Relaxed structures: Rb2SrCdAs2

One point defect at a time was put into Rb2SrCdAs2: Rb vacancy; Sr-on-Rb antisite; Cd-on-Sr antisite. The perfect cell has 24 atoms. Its lattice was held, and the atoms relaxed.

A neutral Rb vacancy in Rb2SrCdAs2 (P-4m2), 24-atom cell, spin-polarized, relaxed in r2SCAN:
23
Lattice="0 9.9205 0 -9.9205 0 0 4.9602 4.9602 8.2084" pbc="T T T"
Cd -7.437 7.44 0.047
Cd -2.484 7.44 0.047
Sr 0 0.068 0.102
Sr 0 4.892 0.102
As -7.388 5.005 1.645
As -2.532 5.005 1.645
As -7.388 9.876 1.645
As -2.532 9.876 1.645
Rb -4.96 2.48 2.977
Rb -4.96 7.44 2.99
Rb 0 7.44 2.962
Rb -2.393 4.833 5.173
Rb 2.393 4.833 5.173
Rb -2.393 10.048 5.173
Rb 2.393 10.048 5.173
As -4.96 7.44 6.541
As 0 7.44 6.488
As 0 12.401 6.624
As -4.96 12.401 6.657
Sr 0 5.002 8.178
Cd -2.495 7.44 8.19
Cd 2.495 7.44 8.19
Sr 0 9.878 8.178

A neutral Rb vacancy in Rb2SrCdAs2 (P-4m2), 24-atom cell, spin-polarized, relaxed in PBEsol:
23
Lattice="0 9.7918 0 -9.7918 0 0 4.8959 4.8959 8.1207" pbc="T T T"
Cd -7.327 7.344 0.042
Cd -2.465 7.344 0.042
Sr 0 0.063 0.094
Sr 0 4.833 0.094
As -7.296 4.936 1.643
As -2.496 4.936 1.643
As -7.296 9.751 1.643
As -2.496 9.751 1.643
Rb -4.896 2.448 2.941
Rb 0 7.344 2.922
Rb -4.896 7.344 2.951
Rb -2.353 4.764 5.124
Rb 2.353 4.764 5.124
Rb -2.353 9.924 5.124
Rb 2.353 9.924 5.124
As 0 7.344 6.412
As -4.896 7.344 6.46
As 0 12.24 6.535
As -4.896 12.24 6.567
Sr 0 4.93 8.093
Cd -2.457 7.344 8.107
Cd 2.457 7.344 8.107
Sr 0 9.757 8.093

A neutral Sr-on-Rb antisite in Rb2SrCdAs2 (P-4m2), 24-atom cell, relaxed in r2SCAN:
24
Lattice="0 9.9205 0 -9.9205 0 0 4.9602 4.9602 8.2084" pbc="T T T"
Sr -4.96 5.035 0.037
Sr -4.96 9.845 0.037
Cd -7.412 2.48 0.051
Cd -2.508 2.48 0.051
As -7.505 4.795 1.721
As -2.415 4.795 1.721
As -7.505 10.086 1.721
As -2.415 10.086 1.721
Sr 0 2.48 2.827
Rb -4.96 2.48 3.012
Rb -4.96 7.44 3.005
Rb 0 7.44 2.954
Rb -2.476 5 5.261
Rb 2.476 5 5.261
Rb -2.476 9.881 5.261
Rb 2.476 9.881 5.261
As 0 12.401 6.312
As -4.96 7.44 6.532
As -4.96 12.401 6.536
As 0 7.44 6.651
Cd -2.544 12.401 8.126
Cd 2.544 12.401 8.126
Sr -4.96 4.964 8.159
Sr -4.96 9.917 8.159

A neutral Sr-on-Rb antisite in Rb2SrCdAs2 (P-4m2), 24-atom cell, relaxed in PBEsol:
24
Lattice="0 9.7918 0 -9.7918 0 0 4.8959 4.8959 8.1207" pbc="T T T"
Cd -7.328 2.448 0.03
Cd -2.463 2.448 0.03
Sr -4.896 4.956 0.042
Sr -4.896 9.732 0.042
As -7.407 4.749 1.707
As -2.385 4.749 1.707
As -7.407 9.938 1.707
As -2.385 9.938 1.707
Sr 0 2.448 2.763
Rb 0 7.344 2.924
Rb -4.896 2.448 2.971
Rb -4.896 7.344 2.974
Rb -2.437 4.923 5.208
Rb 2.437 4.923 5.208
Rb -2.437 9.765 5.208
Rb 2.437 9.765 5.208
As 0 12.24 6.281
As -4.896 7.344 6.461
As -4.896 12.24 6.455
As 0 7.344 6.562
Sr -4.896 4.893 8.07
Sr -4.896 9.795 8.07
Cd -2.502 12.24 8.058
Cd 2.502 12.24 8.058

A neutral Cd-on-Sr antisite in Rb2SrCdAs2 (P-4m2), 24-atom cell, relaxed in r2SCAN:
{"group": "I-4m2", "cell": {"a": 9.92, "c": 16.417}, "sites": [["As", "8i", 0, 0.2359, 0.9066], ["As", "8i", 0, 0.2506, 0.3987], ["Cd", "2a", 0, 0, 0], ["Cd", "8g", 0.2482, 0.2482, 0], ["Rb", "8i", 0, 0.2442, 0.6806], ["Rb", "8i", 0, 0.2447, 0.1749], ["Sr", "2b", 0, 0, 0.5], ["Sr", "4f", 0, 0.5, 0.5004]]}

A neutral Cd-on-Sr antisite in Rb2SrCdAs2 (P-4m2), 24-atom cell, relaxed in PBEsol:
{"group": "I-4m2", "cell": {"a": 9.792, "c": 16.241}, "sites": [["As", "8i", 0, 0.2354, 0.9058], ["As", "8i", 0, 0.2509, 0.3983], ["Cd", "2a", 0, 0, 0], ["Cd", "8g", 0.2485, 0.2485, 0], ["Rb", "8i", 0, 0.244, 0.6802], ["Rb", "8i", 0, 0.2449, 0.1745], ["Sr", "2b", 0, 0, 0.5], ["Sr", "4f", 0, 0.5, 0.5009]]}
